Cr3GeO8 (Pmmm)

Cr3GeO8 was derived from Cr3SiO8 (Pmmm; itself made from CrO2 by substitution) by replacing Si by Ge.

We optimised the atoms and lattice with plane-wave PBE in Quantum ESPRESSO, keeping the symmetry. We then ran MS2 (VASP) and LDA (VASP) on the result. For comparison we relaxed it with the machine-learned potential PET-OMat-S.

Computing times, on virtual CPUs of a shared server
Method | k-points | One run
PBE (Quantum ESPRESSO) | 11×5×5 | 3.2 min on 16 CPUs
LDA (VASP) | 11×5×5 | not given
MS2 (VASP) | 11×5×5 | not given
PET-OMat-S | n/a | under 1 s on 1 CPU
One run is the wall time to compute the 12-atom cell from scratch, at fixed geometry with those k-points, plus any analysis of its bands, orbitals and charges, which differs between methods.

The density of states is a broadened average over interpolated bands, and can be 20% or more from the value at the Fermi level itself. PBE often misses the gap of magnetic compounds like this one. Bulk Cr3GeO8 was computed with parallel spins. At its relaxed geometry under PBE, one antiparallel start ends about 120 meV per magnetic atom higher, and no other order was tried.

Formation energy (eV/atom): PBE gives −1.813
Spin moment per atom (μB): PBE gives 0.50, MS2 gives 0.50, LDA gives 0.50
Volume per atom (Å³): PBE gives 9.70, PET-OMat-S gives 9.92
Bulk modulus (GPa): PET-OMat-S gives 200
Density of states within 0.4 eV of E_F (states/eV per atom): PBE gives 0.31, MS2 gives 0.23, LDA gives 0.36

It has no band gap in PBE, and the states at the Fermi level are mainly Cr d and O p.

At 0 K, PET-OMat-S finds no imaginary vibration in a supercell of 24 atoms.

Orthorhombic, Pmmm (No. 47), with a = 2.913 Å, b = 6.318 Å, c = 6.325 Å
O 2q (0, 0, 0.194), 2p (1/2, 0.195, 1/2), 2r (0, 1/2, 0.304), 2o (1/2, 0.306, 0)
Ge 1b (1/2, 0, 0)
Cr 1c (0, 0, 1/2), 1h (1/2, 1/2, 1/2), 1e (0, 1/2, 0)